Relaxed structures: PtTe2

A uniaxial stress strained PtTe2 along [0001]. Positive strain is tensile. The atoms and the rest of the lattice relaxed, so that the only stress is the imposed one.

PtTe2 (P-3m1), +1% uniaxial strain along [0001], relaxed in r2SCAN+D3(BJ) (VASP):
{"group": "P-3m1", "cell": {"a": 4.035, "c": 5.296}, "sites": [["Pt", "1a", 0, 0, 0], ["Te", "2d", "1/3", "2/3", 0.2574]]}

PtTe2 (P-3m1), +1% uniaxial strain along [0001], relaxed in rev-vdW-DF2 (VASP):
{"group": "P-3m1", "cell": {"a": 4.067, "c": 5.288}, "sites": [["Pt", "1a", 0, 0, 0], ["Te", "2d", "1/3", "2/3", 0.2598]]}

PtTe2 (P-3m1), +1% uniaxial strain along [0001], relaxed in r2SCAN+rVV10 (VASP):
{"group": "P-3m1", "cell": {"a": 4.041, "c": 5.358}, "sites": [["Pt", "1a", 0, 0, 0], ["Te", "2d", "1/3", "2/3", 0.2551]]}

PtTe2 (P-3m1), +2% uniaxial strain along [0001], relaxed in r2SCAN+D3(BJ) (VASP):
{"group": "P-3m1", "cell": {"a": 4.03, "c": 5.349}, "sites": [["Pt", "1a", 0, 0, 0], ["Te", "2d", "1/3", "2/3", 0.2557]]}

PtTe2 (P-3m1), +2% uniaxial strain along [0001], relaxed in rev-vdW-DF2 (VASP):
{"group": "P-3m1", "cell": {"a": 4.06, "c": 5.341}, "sites": [["Pt", "1a", 0, 0, 0], ["Te", "2d", "1/3", "2/3", 0.2583]]}

PtTe2 (P-3m1), +2% uniaxial strain along [0001], relaxed in r2SCAN+rVV10 (VASP):
{"group": "P-3m1", "cell": {"a": 4.035, "c": 5.411}, "sites": [["Pt", "1a", 0, 0, 0], ["Te", "2d", "1/3", "2/3", 0.2534]]}

PtTe2 (P-3m1), +3% uniaxial strain along [0001], relaxed in r2SCAN+D3(BJ) (VASP):
{"group": "P-3m1", "cell": {"a": 4.024, "c": 5.401}, "sites": [["Pt", "1a", 0, 0, 0], ["Te", "2d", "1/3", "2/3", 0.254]]}

PtTe2 (P-3m1), +3% uniaxial strain along [0001], relaxed in rev-vdW-DF2 (VASP):
{"group": "P-3m1", "cell": {"a": 4.053, "c": 5.393}, "sites": [["Pt", "1a", 0, 0, 0], ["Te", "2d", "1/3", "2/3", 0.2569]]}

PtTe2 (P-3m1), +3% uniaxial strain along [0001], relaxed in r2SCAN+rVV10 (VASP):
{"group": "P-3m1", "cell": {"a": 4.03, "c": 5.464}, "sites": [["Pt", "1a", 0, 0, 0], ["Te", "2d", "1/3", "2/3", 0.2517]]}

PtTe2 (P-3m1), +3% uniaxial strain along [0001], other dimensions held, relaxed in r2SCAN+D3(BJ) (VASP):
{"group": "P-3m1", "cell": {"a": 4.041, "c": 5.401}, "sites": [["Pt", "1a", 0, 0, 0], ["Te", "2d", "1/3", "2/3", 0.2528]]}

PtTe2 (P-3m1), +3% uniaxial strain along [0001], other dimensions held, relaxed in rev-vdW-DF2 (VASP):
{"group": "P-3m1", "cell": {"a": 4.074, "c": 5.393}, "sites": [["Pt", "1a", 0, 0, 0], ["Te", "2d", "1/3", "2/3", 0.2553]]}

PtTe2 (P-3m1), +3% uniaxial strain along [0001], other dimensions held, relaxed in r2SCAN+rVV10 (VASP):
{"group": "P-3m1", "cell": {"a": 4.047, "c": 5.464}, "sites": [["Pt", "1a", 0, 0, 0], ["Te", "2d", "1/3", "2/3", 0.2505]]}
